Cu3IrZn8 (Pm-3m)

This crystal was modelled from IrIn2 (Fm-3m) by replacing 75% of the Ir by Cu in an ordered pattern, then replacing In by Zn.

Method
The DFT code relaxed the cell in r2SCAN, with the DFT code's soft PAW datasets, plane waves to 500 eV, Gaussian smearing of 0.1 eV. A copy was also relaxed with the hybrid HSE06 and PBEsol.

Computing times, on virtual CPUs of a shared AMD EPYC server
Method | k-points | One run
r2SCAN | 5×5×5 | 21 s on 1 CPU
PBEsol | 5×5×5 | 18 s on 1 CPU
r2SCAN+SOC | 5×5×5 | 36 s on 2 CPUs
HSE06 | 5×5×5 | 40 s on 6 CPUs
One run is the wall time to compute the 12-atom cell from scratch, at fixed geometry with those k-points, plus any analysis of its bands, orbitals and charges, which differs between methods.

r2SCAN: This metal's shear constants change too much with the k-mesh or smearing to give. HSE06 tends to make a metal's bands too wide and its moments too large, so a GGA is often nearer to measurement. The density of states is a broadened average over interpolated bands, and can be 20% or more from the value at the Fermi level itself.

Structure
The crystal is cubic (Pm-3m). Its primitive cell in POSCAR format:
Cu3IrZn8
1.0
0 -5.7394 0
0 0 5.7394
-5.7394 0 0
Zn Cu Ir
8 3 1
Direct
0.7523 0.2477 0.7477
0.7523 0.7523 0.2523
0.2477 0.2477 0.2523
0.2477 0.7523 0.7477
0.2477 0.7523 0.2523
0.2477 0.2477 0.7477
0.7523 0.7523 0.7477
0.7523 0.2477 0.2523
0 0 0
0 0.5 0.5
0.5 0 0.5
0.5 0.5 0

Stability
At 0 K, the machine-learned potential PET-OMat-S finds no imaginary vibration at the zone centre. In r2SCAN it is unstable against its elements.

Properties
Property | r2SCAN | HSE06 | PBEsol
Formation energy (eV/atom) | 0.069 | 0.074 | 0.112
Volume per atom (Å³) | 15.76 | 16.56 | 15.56
Density of states within 0.4 eV of E_F (states/eV per atom) | 0.35 | 0.32 | 0.37
Highest phonon at Γ (cm⁻¹) | n/a | 204 | 222

It has no band gap in r2SCAN. It has none in HSE06 either.